Relaxed structures: Ga4Al3NP6

In Ga4Al3NP6, every P atom was replaced by As or Sb. Each began in the structure of Ga4Al3NP6, and the atoms and the lattice relaxed within its symmetry.

Ga4Al3NP6 (R3m), relaxed in HSE06:
{"group": "R3m", "cell": {"a": 3.766, "c": 64.869}, "sites": [["Al", "3a", 0, 0, 0.0017], ["Al", "3a", 0, 0, 0.138], ["Al", "3a", 0, 0, 0.8538], ["Ga", "3a", 0, 0, 0.2857], ["Ga", "3a", 0, 0, 0.4339], ["Ga", "3a", 0, 0, 0.5699], ["Ga", "3a", 0, 0, 0.7177], ["N", "3a", 0, 0, 0.4642], ["P", "3a", 0, 0, 0.0381], ["P", "3a", 0, 0, 0.1743], ["P", "3a", 0, 0, 0.3221], ["P", "3a", 0, 0, 0.6062], ["P", "3a", 0, 0, 0.754], ["P", "3a", 0, 0, 0.8903]]}

Ga4Al3NP6 (R3m), relaxed in r2SCAN0:
{"group": "R3m", "cell": {"a": 3.748, "c": 64.62}, "sites": [["Al", "3a", 0, 0, 0.1461], ["Al", "3a", 0, 0, 0.862], ["Al", "3a", 0, 0, 0.9983], ["Ga", "3a", 0, 0, 0.2823], ["Ga", "3a", 0, 0, 0.4301], ["Ga", "3a", 0, 0, 0.5662], ["Ga", "3a", 0, 0, 0.7143], ["N", "3a", 0, 0, 0.5359], ["P", "3a", 0, 0, 0.1096], ["P", "3a", 0, 0, 0.246], ["P", "3a", 0, 0, 0.3938], ["P", "3a", 0, 0, 0.6779], ["P", "3a", 0, 0, 0.8257], ["P", "3a", 0, 0, 0.9618]]}

Ga4Al3NAs6 (R3m), unstable to distortion according to a learned potential, relaxed in HSE06:
{"group": "R3m", "cell": {"a": 3.902, "c": 67.065}, "sites": [["Al", "3a", 0, 0, 0.0019], ["Al", "3a", 0, 0, 0.1373], ["Al", "3a", 0, 0, 0.8532], ["As", "3a", 0, 0, 0.0385], ["As", "3a", 0, 0, 0.1737], ["As", "3a", 0, 0, 0.3223], ["As", "3a", 0, 0, 0.6061], ["As", "3a", 0, 0, 0.7547], ["As", "3a", 0, 0, 0.8898], ["Ga", "3a", 0, 0, 0.2857], ["Ga", "3a", 0, 0, 0.4349], ["Ga", "3a", 0, 0, 0.5696], ["Ga", "3a", 0, 0, 0.7183], ["N", "3a", 0, 0, 0.464]]}

Ga4Al3NAs6 (R3m), unstable to distortion according to a learned potential, relaxed in r2SCAN0:
{"group": "R3m", "cell": {"a": 3.876, "c": 66.688}, "sites": [["Al", "3a", 0, 0, 0.0019], ["Al", "3a", 0, 0, 0.1374], ["Al", "3a", 0, 0, 0.8533], ["As", "3a", 0, 0, 0.0385], ["As", "3a", 0, 0, 0.1737], ["As", "3a", 0, 0, 0.3222], ["As", "3a", 0, 0, 0.6061], ["As", "3a", 0, 0, 0.7547], ["As", "3a", 0, 0, 0.89], ["Ga", "3a", 0, 0, 0.2857], ["Ga", "3a", 0, 0, 0.4347], ["Ga", "3a", 0, 0, 0.5697], ["Ga", "3a", 0, 0, 0.7182], ["N", "3a", 0, 0, 0.4639]]}

Ga4Al3NSb6 (R3m), unstable to distortion according to a learned potential, relaxed in HSE06:
{"group": "R3m", "cell": {"a": 4.21, "c": 72.119}, "sites": [["Al", "3a", 0, 0, 0.0024], ["Al", "3a", 0, 0, 0.1357], ["Al", "3a", 0, 0, 0.8524], ["Ga", "3a", 0, 0, 0.2856], ["Ga", "3a", 0, 0, 0.4367], ["Ga", "3a", 0, 0, 0.5692], ["Ga", "3a", 0, 0, 0.7193], ["N", "3a", 0, 0, 0.4635], ["Sb", "3a", 0, 0, 0.0393], ["Sb", "3a", 0, 0, 0.1725], ["Sb", "3a", 0, 0, 0.3223], ["Sb", "3a", 0, 0, 0.6059], ["Sb", "3a", 0, 0, 0.7558], ["Sb", "3a", 0, 0, 0.8893]]}

Ga4Al3NAs6 (R3m), held on the lattice of Ga4Al3NP6, relaxed in HSE06:
{"group": "R3m", "cell": {"a": 3.766, "c": 64.87}, "sites": [["Al", "3a", 0, 0, 0.1468], ["Al", "3a", 0, 0, 0.8629], ["Al", "3a", 0, 0, 0.998], ["As", "3a", 0, 0, 0.1103], ["As", "3a", 0, 0, 0.2453], ["As", "3a", 0, 0, 0.3941], ["As", "3a", 0, 0, 0.6778], ["As", "3a", 0, 0, 0.8266], ["As", "3a", 0, 0, 0.9616], ["Ga", "3a", 0, 0, 0.2817], ["Ga", "3a", 0, 0, 0.4304], ["Ga", "3a", 0, 0, 0.565], ["Ga", "3a", 0, 0, 0.7143], ["N", "3a", 0, 0, 0.5354]]}
